Relaxed structures: SiC

In SiC, every Si atom was replaced by Hf or W. Each began in the structure of SiC, and the atoms and the lattice relaxed within its symmetry.

WC (P63mc), unstable to distortion according to a learned potential, relaxed in PBE:
{"group": "P6_3mc", "cell": {"a": 3.154, "c": 11.868}, "sites": [["C", "2a", 0, 0, 0.4899], ["C", "2b", "1/3", "2/3", 0.7412], ["W", "2a", 0, 0, 0.3212], ["W", "2b", "1/3", "2/3", 0.5717]]}
